Relaxed structures: Sc3Ag2Ga4

Films of Sc3Ag2Ga4 with (001) faces were cut to different thicknesses. Each has the bulk's composition, and bare surfaces. Indices refer to the conventional cell of the ordered crystal (C2/m). On the hexagonal axes of the simpler crystal in which Ga and Ag aren't told apart, (001) is of the type {10-11}. The in-plane lattice was held at the bulk's, and all atoms relaxed.

Sc3Ag2Ga4 (C2/m), relaxed in r2SCAN+rVV10:
{"group": "C2/m", "cell": {"a": 10.042, "b": 4.408, "c": 8.207, "beta": 116.94}, "sites": [["Ag", "4i", 0.1136, 0.5, 0.2788], ["Ga", "4i", 0.039, 0, 0.3741], ["Ga", "4i", 0.2453, 0.5, 0.0758], ["Sc", "2a", 0, 0, 0], ["Sc", "4i", 0.1657, 0.5, 0.6642]]}

The (001) surface of Sc3Ag2Ga4 (C2/m), 7.3 Å film, relaxed in r2SCAN:
9
Lattice="5.5082 0.0144 0 -1.7851 4.045 0 0 0 18.4736" pbc="T T F"
Ga 1.276 2.98 6.497
Sc 3.797 1.676 6.766
Ag 1.095 0.483 7.179
Ga 2.859 3.678 8.65
Sc 0.239 2.522 9.237
Ga 3.128 1.38 9.824
Ag 1.169 0.516 11.294
Sc 2.19 3.383 11.707
Ga -0.798 2.064 11.977

The (001) surface of Sc3Ag2Ga4 (C2/m), 7.3 Å film, relaxed in PBEsol:
9
Lattice="5.4515 0.0001 0 -1.7771 4.027 0 0 0 18.4736" pbc="T T F"
Ga 1.3 2.979 6.542
Sc 3.808 1.681 6.801
Ag 1.129 0.498 7.217
Ga 2.879 3.676 8.708
Sc 0.23 2.507 9.237
Ga 3.033 1.339 9.766
Ag 1.109 0.489 11.257
Sc 2.104 3.334 11.672
Ga -0.839 2.035 11.932

The (001) surface of Sc3Ag2Ga4 (C2/m), 7.3 Å film, relaxed in r2SCAN+rVV10:
9
Lattice="5.4831 0.0108 0 -1.7795 4.0325 0 0 0 18.4736" pbc="T T F"
Ga 1.279 2.973 6.506
Sc 3.797 1.676 6.766
Ag 1.103 0.487 7.199
Ga 2.853 3.668 8.661
Sc 0.237 2.513 9.237
Ga 3.103 1.369 9.812
Ag 1.149 0.507 11.275
Sc 2.159 3.362 11.707
Ga -0.806 2.053 11.968

The (001) surface of Sc3Ag2Ga4 (C2/m), 14.5 Å film, relaxed in r2SCAN:
18
Lattice="5.5082 0.0144 0 -1.7851 4.045 0 0 0 25.7465" pbc="T T F"
Ga 1.223 2.956 6.47
Sc 3.743 1.652 6.721
Ag 1.044 0.461 7.16
Ga 2.791 3.648 8.604
Sc 0.163 2.488 9.194
Ga 3.093 1.365 9.747
Ag 1.202 0.53 11.267
Sc 2.153 3.366 11.649
Ga -0.715 2.101 11.953
Ga 3.218 1.42 13.793
Sc 0.351 0.155 14.098
Ag 1.301 2.991 14.48
Ga -0.589 2.156 15.999
Sc 2.34 1.033 16.552
Ga 3.436 3.933 17.143
Ag 1.459 3.06 18.587
Sc 4.268 1.884 19.026
Ga 1.28 0.565 19.277

The (001) surface of Sc3Ag2Ga4 (C2/m), 14.5 Å film, relaxed in PBEsol:
18
Lattice="5.4515 0.0001 0 -1.7771 4.027 0 0 0 25.7465" pbc="T T F"
Ga 1.286 2.973 6.565
Sc 3.814 1.683 6.785
Ag 1.145 0.505 7.265
Ga 2.855 3.666 8.682
Sc 0.182 2.486 9.279
Ga 3.036 1.34 9.71
Ag 1.255 0.554 11.351
Sc 2.193 3.373 11.624
Ga -0.645 2.121 12.026
Ga 3.113 1.374 13.721
Sc 0.275 0.121 14.123
Ag 1.213 2.941 14.396
Ga -0.568 2.155 16.037
Sc 2.287 1.009 16.467
Ga 3.287 3.856 17.065
Ag 1.324 2.99 18.481
Sc 4.106 1.812 18.961
Ga 1.182 0.522 19.181

The (001) surface of Sc3Ag2Ga4 (C2/m), 14.5 Å film, relaxed in r2SCAN+rVV10:
18
Lattice="5.4831 0.0108 0 -1.7795 4.0325 0 0 0 25.7465" pbc="T T F"
Ga 1.237 2.955 6.498
Sc 3.76 1.659 6.735
Ag 1.071 0.473 7.203
Ga 2.797 3.643 8.626
Sc 0.171 2.484 9.221
Ga 3.079 1.359 9.746
Ag 1.215 0.536 11.292
Sc 2.157 3.361 11.645
Ga -0.699 2.1 11.97
Ga 3.189 1.407 13.777
Sc 0.332 0.147 14.102
Ag 1.275 2.971 14.454
Ga -0.589 2.149 16
Sc 2.319 1.023 16.525
Ga 3.396 3.908 17.12
Ag 1.419 3.035 18.543
Sc 4.213 1.859 19.012
Ga 1.252 0.553 19.248

The (001) surface of Sc3Ag2Ga4 (C2/m), 21.8 Å film, relaxed in r2SCAN:
27
Lattice="5.5082 0.0144 0 -1.7851 4.045 0 0 0 33.0194" pbc="T T F"
Ga 1.186 2.94 6.422
Sc 3.701 1.633 6.679
Ag 1.003 0.443 7.109
Ga 2.755 3.632 8.562
Sc 0.125 2.471 9.146
Ga 3.05 1.346 9.705
Ag 1.157 0.51 11.219
Sc 2.098 3.342 11.62
Ga -0.766 2.078 11.899
Ga 3.171 1.399 13.748
Sc 0.316 0.139 14.045
Ag 1.277 2.98 14.469
Ga -0.641 2.134 15.943
Sc 2.264 0.999 16.51
Ga 3.383 3.909 17.076
Ag 1.465 3.063 18.551
Sc 4.212 1.859 18.974
Ga 1.357 0.599 19.271
Ga 3.509 3.965 21.12
Sc 0.645 2.701 21.4
Ag 3.371 1.488 21.8
Ga 1.478 0.652 23.315
Sc 2.618 3.572 23.874
Ga -0.012 2.411 24.457
Ag 3.524 1.555 25.911
Sc 0.827 0.365 26.34
Ga 1.556 3.103 26.597

The (001) surface of Sc3Ag2Ga4 (C2/m), 21.8 Å film, relaxed in PBEsol:
27
Lattice="5.4515 0.0001 0 -1.7771 4.027 0 0 0 33.0194" pbc="T T F"
Ga 1.258 2.961 6.539
Sc 3.771 1.664 6.781
Ag 1.1 0.485 7.222
Ga 2.829 3.654 8.671
Sc 0.175 2.483 9.245
Ga 3.039 1.341 9.729
Ag 1.21 0.534 11.3
Sc 2.136 3.348 11.653
Ga -0.696 2.098 11.97
Ga 3.127 1.38 13.742
Sc 0.324 0.143 14.081
Ag 1.281 2.971 14.49
Ga -0.608 2.137 15.974
Sc 2.238 0.988 16.51
Ga 3.306 3.865 17.045
Ag 1.418 3.031 18.529
Sc 4.152 1.832 18.938
Ga 1.349 0.595 19.277
Ga 3.395 3.904 21.05
Sc 0.563 2.654 21.366
Ag 3.266 1.441 21.719
Ga 1.437 0.634 23.291
Sc 2.524 3.519 23.774
Ga -0.13 2.348 24.348
Ag 3.376 1.49 25.797
Sc 0.704 0.311 26.239
Ga 1.441 3.042 26.481

The (001) surface of Sc3Ag2Ga4 (C2/m), 21.8 Å film, relaxed in r2SCAN+rVV10:
27
Lattice="5.4831 0.0108 0 -1.7795 4.0325 0 0 0 33.0194" pbc="T T F"
Ga 1.196 2.937 6.463
Sc 3.711 1.638 6.709
Ag 1.023 0.451 7.162
Ga 2.758 3.626 8.601
Sc 0.132 2.467 9.184
Ga 3.037 1.34 9.723
Ag 1.163 0.513 11.251
Sc 2.095 3.334 11.639
Ga -0.757 2.075 11.92
Ga 3.153 1.391 13.752
Sc 0.317 0.14 14.058
Ag 1.278 2.973 14.483
Ga -0.631 2.13 15.953
Sc 2.253 0.994 16.51
Ga 3.357 3.89 17.066
Ag 1.448 3.048 18.536
Sc 4.188 1.848 18.961
Ga 1.353 0.597 19.268
Ga 3.483 3.946 21.099
Sc 0.631 2.687 21.381
Ag 3.343 1.475 21.769
Ga 1.469 0.648 23.297
Sc 2.594 3.554 23.836
Ga -0.032 2.395 24.419
Ag 3.483 1.537 25.857
Sc 0.794 0.35 26.31
Ga 1.53 3.084 26.556
